Relaxed structures: AlNO4

Films of AlNO4 with (100) faces were cut to different thicknesses. Each has the bulk's composition, and bare surfaces. The in-plane lattice was held at the bulk's, and all atoms relaxed.

The (100) surface of AlNO4 (P21), 3.9 Å film, relaxed in PBEsol (GPAW):
12
Lattice="7.6227 0 0 0 4.5047 0 0 0 15.1136" pbc="T T F"
O 5.939 2.308 6.444
O 0.575 2.591 6.38
O 3.327 3.953 6.793
N 7.142 2.042 7.079
O 7.234 0.719 7.212
Al 4.571 2.752 7.496
Al 0.76 3.921 7.618
O 3.423 1.449 7.902
N 3.331 0.126 8.034
O 7.138 2.72 8.32
O 4.386 4.082 8.733
O 2.128 4.364 8.669

The (100) surface of AlNO4 (P21), 7.8 Å film, relaxed in PBEsol (GPAW):
24
Lattice="7.6227 0 0 0 4.5047 0 0 0 18.9912" pbc="T T F"
O 0.241 3.803 6.275
O 5.615 3.242 6.379
O 7.179 1.753 6.723
N 6.906 3.028 6.804
O 2.366 0.626 7.119
N 3.305 1.36 7.457
O 3.213 2.606 7.466
Al 0.395 0.499 7.696
O 4.427 0.86 7.793
Al 4.915 3.523 8.072
O 6.814 3.572 8.217
O 0.767 1.04 9.266
O 4.578 3.296 9.725
O 3.002 0.764 10.774
Al 1.104 0.813 10.919
O 0.615 3.475 11.199
Al 4.206 3.837 11.295
O 7.024 1.729 11.525
N 7.117 2.975 11.534
O 6.178 3.709 11.872
N 3.095 1.307 12.187
O 3.368 2.583 12.268
O 1.804 1.094 12.612
O 4.052 0.532 12.716

The (100) surface of AlNO4 (P21), 11.6 Å film, relaxed in PBEsol (GPAW):
36
Lattice="7.6227 0 0 0 4.5047 0 0 0 22.8689" pbc="T T F"
O 7.131 1.567 5.233
N 6.297 1.504 6.08
O 5.251 2.234 6.102
O 3.643 4.087 6.573
O 6.366 0.57 7.023
O 1.543 4.305 7.042
N 2.742 0.287 7.145
Al 5.221 3.446 7.604
O 2.957 1.332 7.701
O 6.881 2.945 8.015
Al 0.149 4.396 8.307
O 4.398 3.819 9.058
O 1.283 0.324 9.709
O 6.772 0.176 10.115
Al 5.013 4.297 10.558
N 0.47 4.418 10.725
O 0.568 3.073 10.875
O 4.436 1.467 10.999
O 0.625 0.532 11.87
O 4.38 3.43 11.994
N 4.281 2.085 12.144
Al 1.201 2.206 12.311
O 2.96 1.823 12.754
O 5.094 1.675 13.16
O 0.586 2.685 13.811
Al 3.96 2.108 14.562
O 3.07 3.559 14.854
O 6.769 0.667 15.168
Al 1.409 3.058 15.264
N 6.553 1.712 15.724
O 2.555 1.429 15.846
O 5.354 2.199 15.827
O 7.454 2.416 16.296
N 2.486 0.495 16.789
O 1.44 4.27 16.767
O 3.319 0.432 17.636
